Relaxed structures: Ba2HfBiO6

Biaxial strain was applied to Ba2HfBiO6 in the (010) plane. Positive strain is tensile. Indices refer to the conventional cell of the ordered crystal (P-1). On the tetragonal axes of the simpler crystal in which Hf and Bi aren't told apart, (010) is of the type {101}. The atoms and the rest of the lattice relaxed, so that the only stress is the imposed one.

Ba2HfBiO6 (P-1), unstable to distortion according to a learned potential, relaxed in PBEsol (VASP):
{"group": "P-1", "cell": {"a": 5.981, "b": 5.985, "c": 6.008, "alpha": 60.29, "beta": 60.21, "gamma": 89.93}, "sites": [["Ba", "2i", 0.2476, 0.7469, 0.5011], ["Bi", "1a", 0, 0, 0], ["Hf", "1e", 0.5, 0.5, 0], ["O", "2i", 0.2175, 0.3021, 0.0001], ["O", "2i", 0.244, 0.2777, 0.4807], ["O", "2i", 0.3162, 0.7963, 0.9711]]}

Ba2HfBiO6 (P-1), -0.8% biaxial strain in the (010) plane, relaxed in r2SCAN (VASP):
{"group": "P-1", "cell": {"a": 5.97, "b": 5.992, "c": 6.041, "alpha": 60.41, "beta": 60.73, "gamma": 60.17}, "sites": [["Ba", "2i", 0.2486, 0.2491, 0.2535], ["Bi", "1a", 0, 0, 0], ["Hf", "1h", 0.5, 0.5, 0.5], ["O", "2i", 0.2306, 0.2878, 0.7123], ["O", "2i", 0.234, 0.7709, 0.7102], ["O", "2i", 0.3124, 0.7399, 0.2075]]}

Ba2HfBiO6 (P-1), -0.8% biaxial strain in the (010) plane, relaxed in PBEsol (VASP):
{"group": "P-1", "cell": {"a": 5.933, "b": 5.96, "c": 6.016, "alpha": 60.41, "beta": 60.85, "gamma": 60.21}, "sites": [["Ba", "2i", 0.2474, 0.2485, 0.2554], ["Bi", "1a", 0, 0, 0], ["Hf", "1h", 0.5, 0.5, 0.5], ["O", "2i", 0.2225, 0.296, 0.706], ["O", "2i", 0.2318, 0.7763, 0.7047], ["O", "2i", 0.3221, 0.7429, 0.1986]]}

Ba2HfBiO6 (P-1), -1.6% biaxial strain in the (010) plane, relaxed in r2SCAN (VASP):
{"group": "P-1", "cell": {"a": 5.922, "b": 5.943, "c": 6.055, "alpha": 60.7, "beta": 61.05, "gamma": 60.17}, "sites": [["Ba", "2i", 0.2498, 0.248, 0.2542], ["Bi", "1a", 0, 0, 0], ["Hf", "1h", 0.5, 0.5, 0.5], ["O", "2i", 0.2291, 0.2887, 0.7093], ["O", "2i", 0.2337, 0.7721, 0.7097], ["O", "2i", 0.3141, 0.7416, 0.2065]]}

Ba2HfBiO6 (P-1), -1.6% biaxial strain in the (010) plane, relaxed in PBEsol (VASP):
{"group": "P-1", "cell": {"a": 5.885, "b": 5.912, "c": 6.028, "alpha": 60.75, "beta": 61.19, "gamma": 60.21}, "sites": [["Ba", "2i", 0.2488, 0.2475, 0.2561], ["Bi", "1a", 0, 0, 0], ["Hf", "1h", 0.5, 0.5, 0.5], ["O", "2i", 0.2221, 0.2957, 0.7043], ["O", "2i", 0.2307, 0.7784, 0.7033], ["O", "2i", 0.3237, 0.7423, 0.1979]]}

Ba2HfBiO6 (P-1), -2.4% biaxial strain in the (010) plane, relaxed in r2SCAN (VASP):
{"group": "P-1", "cell": {"a": 5.874, "b": 5.895, "c": 6.067, "alpha": 61.03, "beta": 61.39, "gamma": 60.17}, "sites": [["Ba", "2i", 0.251, 0.2471, 0.2549], ["Bi", "1a", 0, 0, 0], ["Hf", "1h", 0.5, 0.5, 0.5], ["O", "2i", 0.2278, 0.2894, 0.7078], ["O", "2i", 0.233, 0.7747, 0.7077], ["O", "2i", 0.316, 0.7413, 0.2053]]}

Ba2HfBiO6 (P-1), -2.4% biaxial strain in the (010) plane, relaxed in PBEsol (VASP):
{"group": "P-1", "cell": {"a": 5.838, "b": 5.864, "c": 6.043, "alpha": 61.08, "beta": 61.53, "gamma": 60.21}, "sites": [["Ba", "2i", 0.2502, 0.2464, 0.2568], ["Bi", "1a", 0, 0, 0], ["Hf", "1h", 0.5, 0.5, 0.5], ["O", "2i", 0.2217, 0.2954, 0.7025], ["O", "2i", 0.2296, 0.7805, 0.7019], ["O", "2i", 0.3254, 0.7418, 0.1971]]}

Ba2HfBiO6 (P-1), -2.4% biaxial strain in the (010) plane, other dimensions held, relaxed in r2SCAN (VASP):
{"group": "P-1", "cell": {"a": 5.874, "b": 5.895, "c": 5.973, "alpha": 60.74, "beta": 89.97, "gamma": 60.17}, "sites": [["Ba", "2i", 0.2498, 0.5011, 0.747], ["Bi", "1a", 0, 0, 0], ["Hf", "1f", 0.5, 0, 0.5], ["O", "2i", 0.2229, 0.9947, 0.2996], ["O", "2i", 0.2387, 0.4825, 0.2797], ["O", "2i", 0.3142, 0.9645, 0.7944]]}

Ba2HfBiO6 (P-1), -2.4% biaxial strain in the (010) plane, other dimensions held, relaxed in PBEsol (VASP):
{"group": "P-1", "cell": {"a": 5.838, "b": 5.864, "c": 5.939, "alpha": 60.82, "beta": 89.93, "gamma": 60.21}, "sites": [["Ba", "2i", 0.2487, 0.502, 0.7453], ["Bi", "1a", 0, 0, 0], ["Hf", "1f", 0.5, 0, 0.5], ["O", "2i", 0.2168, 0.9959, 0.3046], ["O", "2i", 0.2343, 0.4824, 0.2866], ["O", "2i", 0.3241, 0.9554, 0.8036]]}
